Crystal record: Ta4Ge3Sn (R3m)

This crystal was derived from Si4Ge3Sn (R3m; itself made from Si by substitution) by replacing Si by Ta.

The geometry is from r2SCAN (500 eV cutoff) under symmetry constraints. Values from the hybrid HSE06 and PBEsol follow a separate relaxation.

Computing times, on virtual CPUs of a shared AMD EPYC server
Method | k-points | One run
r2SCAN | 10×10×10 | 2.4 min on 1 CPU
PBEsol | 10×10×10 | 1.8 min on 1 CPU
r2SCAN+SOC | 10×10×10 | 3 min on 2 CPUs
HSE06 | 8×8×8 | 66 s on 12 CPUs
HSE12 | 8×8×8 | 78 s on 12 CPUs
One run is the wall time to compute the 8-atom cell from scratch, at fixed geometry with those k-points, plus any analysis of its bands, orbitals and charges, which differs between methods.

An atom moved by 1.2 Å as the cell relaxed, so its bonds may not be those that it was built with. The cell's proportions changed by 80% as it relaxed. HSE06 tends to make a metal's bands too wide and its moments too large, so a GGA is often nearer to measurement. The density of states is a broadened average over interpolated bands, and can be 20% or more from the value at the Fermi level itself.

The crystal is trigonal (R3m). Its primitive cell in JSON:
{"lattice_angstrom": [[4.5942, 0.0, 0.0], [-2.2971, -3.9787, 0.0], [0.0, 2.6524, -8.5108]], "species": ["Ta", "Ta", "Ta", "Ta", "Ge", "Ge", "Ge", "Sn"], "fractional": [[0.9581, 0.9162, 0.8743], [0.2369, 0.4738, 0.7107], [0.8497, 0.6993, 0.549], [0.4726, 0.9452, 0.4178], [0.5748, 0.1497, 0.7245], [0.1285, 0.257, 0.3855], [0.6708, 0.3417, 0.0125], [0.3586, 0.7171, 0.0757]]}

Method | Formation energy (eV/atom) | Volume per atom (Å³) | Density of states at E_F (states/eV per atom) | Highest phonon at Γ (cm⁻¹)
r2SCAN | 0.237 | 19.45 | 0.65 | 264
HSE06 | 0.209 | 19.35 | 0.54 | n/a
PBEsol | 0.184 | 18.96 | 0.69 | 257

It has no band gap in r2SCAN, and the states at the Fermi level are mainly Ta d. It has none in HSE06 or HSE12 either. The machine-learned potential PET-OMat-S has no result, as it relaxes the crystal to another structure.

At 0 K, r2SCAN finds no imaginary vibration at the zone centre, though PBEsol finds it unstable against strain. In r2SCAN it is unstable against its elements.